Crystal record: Zr3W2AuSi3 (Amm2)

Zr3W2AuSi3 was built from ZrRuSi (P-62m) by replacing Ru by Au, then replacing 66.7% of the Au by W in an ordered pattern.

GPAW relaxed the cell in PBEsol, with GPAW's PBE PAW data sets, plane waves to 550 eV, Gaussian smearing of 0.1 eV. A copy was also relaxed with the machine-learned potential MACE-MPA-0 and PBE (VASP).

Computing times, on virtual CPUs of a shared server
Method | k-points | One run
PBEsol (GPAW) | 5×5×7 | 2.6 min on 2 CPUs
PBE (VASP) | 5×5×7 | not given
r2SCAN (VASP) | 5×5×7 | not given
MACE-MPA-0 | n/a | under 1 s on 1 CPU
One run is the wall time to compute the 9-atom cell from scratch, at fixed geometry with those k-points, plus any analysis of its bands, orbitals and charges, which differs between methods.

The density of states is a broadened average over interpolated bands, and can be 20% or more from the value at the Fermi level itself.

data_Zr3W2AuSi3
_symmetry_space_group_name_H-M 'Amm2'
_symmetry_Int_Tables_number 38
_cell_length_a 3.585
_cell_length_b 12.04
_cell_length_c 6.913
_cell_angle_alpha 90
_cell_angle_beta 90
_cell_angle_gamma 90
loop_
_atom_site_label
_atom_site_fract_x
_atom_site_fract_y
_atom_site_fract_z
Si1 0.5 0 0.9982
Si2 0 0.3316 0.0016
Zr1 0.5 0.2081 0.1983
Zr2 0.5 0 0.6012
W1 0 0.3742 0.3724
Au1 0 0 0.2561

Property | Method and value
Formation energy (eV/atom) | PBEsol gives −0.724, MACE-MPA-0 gives −0.630, PBE gives −0.656
Volume per atom (Å³) | PBEsol gives 16.58, MACE-MPA-0 gives 16.91, PBE gives 17.02
Bulk modulus (GPa) | MACE-MPA-0 gives 161
Density of states within 0.4 eV of E_F (states/eV per atom) | PBEsol gives 0.35, PBE gives 0.36

It has no band gap in PBEsol, and the states at the Fermi level are mainly W d and Zr d.

At 0 K, MACE-MPA-0 finds no imaginary vibration in a supercell of 72 atoms. Its PBEsol energy of mixing from ZrAuSi and ZrWSi in the P-62m structure is −89 meV/atom.